Ce2GaAl4Si (Amm2)

Ce2GaAl4Si was derived from La2GaAl5 (Amm2) by replacing 20% of the Al by Si in an ordered pattern, then replacing La by Ce.

How was it computed?
The geometry is from r2SCAN (our DFT code, 500 eV cutoff) under symmetry constraints. Values from the hybrid HSE06 (our DFT code) and PBEsol (our DFT code) follow a separate relaxation.

Computing times, on virtual CPUs of a shared AMD EPYC server
Method | k-points | One run
r2SCAN (our DFT code) | 8×7×7 | 2.9 min on 1 CPU
r2SCAN (VASP) | 8×7×7 | not given
PBEsol (our DFT code) | 8×7×7 | 47 s on 2 CPUs
LAK (VASP) | 8×7×7 | not given
MS-B86bl (VASP) | 8×7×7 | not given
MS0 (VASP) | 8×7×7 | not given
HSE06 (our DFT code) | 7×6×6 | 4.6 min on 16 CPUs
One run is the wall time to compute the 8-atom cell from scratch, at fixed geometry with those k-points, plus any analysis of its bands, orbitals and charges, which differs between methods.

PBEsol: Without U the 4f levels lie too near the Fermi level. HSE06 tends to make a metal's bands too wide and its moments too large, so a GGA is often nearer to measurement. The density of states is a broadened average over interpolated bands, and can be 20% or more from the value at the Fermi level itself.

What does the calculation predict?
Formation energy (eV/atom): r2SCAN gives −0.468, HSE06 gives −0.508, PBEsol gives −0.454
Volume per atom (Å³): r2SCAN gives 19.84, HSE06 gives 19.34, PBEsol gives 19.30
Bulk modulus (GPa): r2SCAN gives 77, PBEsol gives 81
Density of states at E_F (states/eV per atom): r2SCAN gives 1.24, HSE06 gives 0.69, PBEsol gives 1.42
Shear modulus (GPa): r2SCAN gives 51, PBEsol gives 52

It has no band gap in r2SCAN, and the states at the Fermi level are mainly Ce f. It has none in HSE06 either. The machine-learned potential SevenNet-l3i5 disagrees on the shear modulus, giving 34 GPa.

What is known of its stability?
At 0 K, PBEsol finds no imaginary vibration at the zone centre.

Where are the atoms?
data_Ce2GaAl4Si
_symmetry_space_group_name_H-M 'Amm2'
_symmetry_Int_Tables_number 38
_cell_length_a 4.497
_cell_length_b 6.311
_cell_length_c 11.184
_cell_angle_alpha 90
_cell_angle_beta 90
_cell_angle_gamma 90
loop_
_atom_site_label
_atom_site_fract_x
_atom_site_fract_y
_atom_site_fract_z
Si1 0.5 0 0.1955
Al1 0 0.217 0.2627
Al2 0.5 0.2161 0.3986
Ga1 0 0 0.4748
Ce1 0 0 0.0051
Ce2 0.5 0 0.6616